Relaxed structures: MoRu3

Films of MoRu3 with (0001) faces were cut to different thicknesses. Each has the bulk's composition, and bare surfaces. The in-plane lattice was held at the bulk's, and all atoms relaxed.

MoRu3 (P63/mmc), relaxed in PBEsol (VASP):
{"group": "P6_3/mmc", "cell": {"a": 5.435, "c": 4.309}, "sites": [["Mo", "2d", "1/3", "2/3", 0.75], ["Ru", "6h", 0.1664, 0.3328, 0.25]]}

The (0001) surface of MoRu3 (P63/mmc), 4.3 Å film, relaxed in PBEsol (VASP):
8
Lattice="5.4346 0 0 -2.7173 4.7065 0 0 0 15.1553" pbc="T T F"
Ru 1.382 0.798 6.585
Ru 4.053 0.798 6.585
Mo 0 3.138 6.6
Ru 2.717 3.111 6.585
Ru 0 1.596 8.57
Mo 2.717 1.569 8.556
Ru -1.335 3.909 8.57
Ru 1.335 3.909 8.57

The (0001) surface of MoRu3 (P63/mmc), 6.5 Å film, relaxed in PBEsol (VASP):
12
Lattice="5.4346 0 0 -2.7173 4.7065 0 0 0 17.3106" pbc="T T F"
Ru 1.36 0.785 6.578
Ru 4.074 0.785 6.578
Mo 0 3.138 6.624
Ru 2.717 3.136 6.578
Ru 0 1.565 8.655
Mo 2.717 1.569 8.655
Ru -1.362 3.924 8.655
Ru 1.362 3.924 8.655
Ru 1.36 0.785 10.733
Ru 4.074 0.785 10.733
Mo 0 3.138 10.686
Ru 2.717 3.136 10.733

The (0001) surface of MoRu3 (P63/mmc), 8.6 Å film, relaxed in PBEsol (VASP):
16
Lattice="5.4346 0 0 -2.7173 4.7065 0 0 0 19.4659" pbc="T T F"
Ru 1.362 0.786 6.561
Ru 4.073 0.786 6.561
Mo 0 3.138 6.633
Ru 2.717 3.134 6.561
Ru 0 1.583 8.634
Mo 2.717 1.569 8.581
Ru -1.347 3.915 8.634
Ru 1.347 3.915 8.634
Ru 1.371 0.791 10.832
Ru 4.064 0.791 10.832
Ru 2.717 3.124 10.832
Mo 0 3.138 10.885
Mo 2.717 1.569 12.833
Ru 0 1.572 12.905
Ru -1.356 3.92 12.905
Ru 1.356 3.92 12.905
